Relaxed structures: Mg2CdZnO4

A uniaxial stress strained Mg2CdZnO4 along [001]. Positive strain is tensile. Indices refer to the conventional cell of the ordered crystal (P-4m2). The atoms and the rest of the lattice relaxed, so that the only stress is the imposed one.

Mg2CdZnO4 (P-4m2), relaxed in optPBE-vdW (VASP):
{"group": "P-4m2", "cell": {"a": 3.353, "c": 9.497}, "sites": [["Cd", "1a", 0, 0, 0], ["Mg", "2f", 0.5, 0.5, 0.2675], ["O", "2g", 0, 0.5, 0.1541], ["O", "2g", 0, 0.5, 0.6189], ["Zn", "1d", 0, 0, 0.5]]}

Mg2CdZnO4 (P-4m2), relaxed in BLYP (Quantum ESPRESSO):
{"group": "P-4m2", "cell": {"a": 3.377, "c": 9.576}, "sites": [["Cd", "1a", 0, 0, 0], ["Mg", "2f", 0.5, 0.5, 0.2672], ["O", "2g", 0, 0.5, 0.1536], ["O", "2g", 0, 0.5, 0.6191], ["Zn", "1d", 0, 0, 0.5]]}

Mg2CdZnO4 (P-4m2), -1% uniaxial strain along [001], relaxed in r2SCAN (our DFT code):
{"group": "P-4m2", "cell": {"a": 3.321, "c": 9.279}, "sites": [["Cd", "1a", 0, 0, 0], ["Mg", "2f", 0.5, 0.5, 0.2683], ["O", "2g", 0, 0.5, 0.1532], ["O", "2g", 0, 0.5, 0.617], ["Zn", "1d", 0, 0, 0.5]]}

Mg2CdZnO4 (P-4m2), -1% uniaxial strain along [001], relaxed in PBEsol (VASP):
{"group": "P-4m2", "cell": {"a": 3.334, "c": 9.234}, "sites": [["Cd", "1a", 0, 0, 0], ["Mg", "2f", 0.5, 0.5, 0.2682], ["O", "2g", 0, 0.5, 0.1534], ["O", "2g", 0, 0.5, 0.6169], ["Zn", "1d", 0, 0, 0.5]]}

Mg2CdZnO4 (P-4m2), -1% uniaxial strain along [001], relaxed in optPBE-vdW (VASP):
{"group": "P-4m2", "cell": {"a": 3.367, "c": 9.404}, "sites": [["Cd", "1a", 0, 0, 0], ["Mg", "2f", 0.5, 0.5, 0.2679], ["O", "2g", 0, 0.5, 0.1545], ["O", "2g", 0, 0.5, 0.6187], ["Zn", "1d", 0, 0, 0.5]]}

Mg2CdZnO4 (P-4m2), -1% uniaxial strain along [001], relaxed in BLYP (Quantum ESPRESSO):
{"group": "P-4m2", "cell": {"a": 3.391, "c": 9.48}, "sites": [["Cd", "1a", 0, 0, 0], ["Mg", "2f", 0.5, 0.5, 0.2675], ["O", "2g", 0, 0.5, 0.154], ["O", "2g", 0, 0.5, 0.619], ["Zn", "1d", 0, 0, 0.5]]}

Mg2CdZnO4 (P-4m2), -0.5% uniaxial strain along [001], relaxed in r2SCAN (our DFT code):
{"group": "P-4m2", "cell": {"a": 3.314, "c": 9.325}, "sites": [["Cd", "1a", 0, 0, 0], ["Mg", "2f", 0.5, 0.5, 0.2681], ["O", "2g", 0, 0.5, 0.153], ["O", "2g", 0, 0.5, 0.6171], ["Zn", "1d", 0, 0, 0.5]]}

Mg2CdZnO4 (P-4m2), -0.5% uniaxial strain along [001], relaxed in PBEsol (VASP):
{"group": "P-4m2", "cell": {"a": 3.327, "c": 9.281}, "sites": [["Cd", "1a", 0, 0, 0], ["Mg", "2f", 0.5, 0.5, 0.268], ["O", "2g", 0, 0.5, 0.1531], ["O", "2g", 0, 0.5, 0.617], ["Zn", "1d", 0, 0, 0.5]]}

Mg2CdZnO4 (P-4m2), -0.5% uniaxial strain along [001], relaxed in optPBE-vdW (VASP):
{"group": "P-4m2", "cell": {"a": 3.36, "c": 9.451}, "sites": [["Cd", "1a", 0, 0, 0], ["Mg", "2f", 0.5, 0.5, 0.2677], ["O", "2g", 0, 0.5, 0.1543], ["O", "2g", 0, 0.5, 0.6188], ["Zn", "1d", 0, 0, 0.5]]}

Mg2CdZnO4 (P-4m2), -0.5% uniaxial strain along [001], relaxed in BLYP (Quantum ESPRESSO):
{"group": "P-4m2", "cell": {"a": 3.384, "c": 9.527}, "sites": [["Cd", "1a", 0, 0, 0], ["Mg", "2f", 0.5, 0.5, 0.2673], ["O", "2g", 0, 0.5, 0.1538], ["O", "2g", 0, 0.5, 0.6191], ["Zn", "1d", 0, 0, 0.5]]}

Mg2CdZnO4 (P-4m2), +0.5% uniaxial strain along [001], relaxed in r2SCAN (our DFT code):
{"group": "P-4m2", "cell": {"a": 3.3, "c": 9.419}, "sites": [["Cd", "1a", 0, 0, 0], ["Mg", "2f", 0.5, 0.5, 0.2677], ["O", "2g", 0, 0.5, 0.1526], ["O", "2g", 0, 0.5, 0.6173], ["Zn", "1d", 0, 0, 0.5]]}

Mg2CdZnO4 (P-4m2), +0.5% uniaxial strain along [001], relaxed in PBEsol (VASP):
{"group": "P-4m2", "cell": {"a": 3.313, "c": 9.374}, "sites": [["Cd", "1a", 0, 0, 0], ["Mg", "2f", 0.5, 0.5, 0.2677], ["O", "2g", 0, 0.5, 0.1527], ["O", "2g", 0, 0.5, 0.6172], ["Zn", "1d", 0, 0, 0.5]]}

Mg2CdZnO4 (P-4m2), +0.5% uniaxial strain along [001], relaxed in optPBE-vdW (VASP):
{"group": "P-4m2", "cell": {"a": 3.346, "c": 9.546}, "sites": [["Cd", "1a", 0, 0, 0], ["Mg", "2f", 0.5, 0.5, 0.2673], ["O", "2g", 0, 0.5, 0.1538], ["O", "2g", 0, 0.5, 0.619], ["Zn", "1d", 0, 0, 0.5]]}

Mg2CdZnO4 (P-4m2), +0.5% uniaxial strain along [001], relaxed in BLYP (Quantum ESPRESSO):
{"group": "P-4m2", "cell": {"a": 3.37, "c": 9.623}, "sites": [["Cd", "1a", 0, 0, 0], ["Mg", "2f", 0.5, 0.5, 0.267], ["O", "2g", 0, 0.5, 0.1534], ["O", "2g", 0, 0.5, 0.6192], ["Zn", "1d", 0, 0, 0.5]]}

Mg2CdZnO4 (P-4m2), +1% uniaxial strain along [001], relaxed in r2SCAN (our DFT code):
{"group": "P-4m2", "cell": {"a": 3.293, "c": 9.466}, "sites": [["Cd", "1a", 0, 0, 0], ["Mg", "2f", 0.5, 0.5, 0.2675], ["O", "2g", 0, 0.5, 0.1524], ["O", "2g", 0, 0.5, 0.6174], ["Zn", "1d", 0, 0, 0.5]]}

Mg2CdZnO4 (P-4m2), +1% uniaxial strain along [001], relaxed in PBEsol (VASP):
{"group": "P-4m2", "cell": {"a": 3.306, "c": 9.421}, "sites": [["Cd", "1a", 0, 0, 0], ["Mg", "2f", 0.5, 0.5, 0.2675], ["O", "2g", 0, 0.5, 0.1525], ["O", "2g", 0, 0.5, 0.6173], ["Zn", "1d", 0, 0, 0.5]]}

Mg2CdZnO4 (P-4m2), +1% uniaxial strain along [001], relaxed in optPBE-vdW (VASP):
{"group": "P-4m2", "cell": {"a": 3.339, "c": 9.594}, "sites": [["Cd", "1a", 0, 0, 0], ["Mg", "2f", 0.5, 0.5, 0.2672], ["O", "2g", 0, 0.5, 0.1536], ["O", "2g", 0, 0.5, 0.619], ["Zn", "1d", 0, 0, 0.5]]}

Mg2CdZnO4 (P-4m2), +1% uniaxial strain along [001], relaxed in BLYP (Quantum ESPRESSO):
{"group": "P-4m2", "cell": {"a": 3.363, "c": 9.671}, "sites": [["Cd", "1a", 0, 0, 0], ["Mg", "2f", 0.5, 0.5, 0.2668], ["O", "2g", 0, 0.5, 0.1532], ["O", "2g", 0, 0.5, 0.6193], ["Zn", "1d", 0, 0, 0.5]]}

Mg2CdZnO4 (P-4m2), +1% uniaxial strain along [001], other dimensions held, relaxed in r2SCAN (our DFT code):
{"group": "P-4m2", "cell": {"a": 3.307, "c": 9.466}, "sites": [["Cd", "1a", 0, 0, 0], ["Mg", "2f", 0.5, 0.5, 0.2676], ["O", "2g", 0, 0.5, 0.1523], ["O", "2g", 0, 0.5, 0.6173], ["Zn", "1d", 0, 0, 0.5]]}

Mg2CdZnO4 (P-4m2), +1% uniaxial strain along [001], other dimensions held, relaxed in PBEsol (VASP):
{"group": "P-4m2", "cell": {"a": 3.32, "c": 9.421}, "sites": [["Cd", "1a", 0, 0, 0], ["Mg", "2f", 0.5, 0.5, 0.2676], ["O", "2g", 0, 0.5, 0.1525], ["O", "2g", 0, 0.5, 0.6172], ["Zn", "1d", 0, 0, 0.5]]}

Mg2CdZnO4 (P-4m2), +1% uniaxial strain along [001], other dimensions held, relaxed in optPBE-vdW (VASP):
{"group": "P-4m2", "cell": {"a": 3.353, "c": 9.594}, "sites": [["Cd", "1a", 0, 0, 0], ["Mg", "2f", 0.5, 0.5, 0.2672], ["O", "2g", 0, 0.5, 0.1536], ["O", "2g", 0, 0.5, 0.619], ["Zn", "1d", 0, 0, 0.5]]}

Mg2CdZnO4 (P-4m2), +1% uniaxial strain along [001], other dimensions held, relaxed in BLYP (Quantum ESPRESSO):
{"group": "P-4m2", "cell": {"a": 3.377, "c": 9.671}, "sites": [["Cd", "1a", 0, 0, 0], ["Mg", "2f", 0.5, 0.5, 0.2669], ["O", "2g", 0, 0.5, 0.1532], ["O", "2g", 0, 0.5, 0.6192], ["Zn", "1d", 0, 0, 0.5]]}
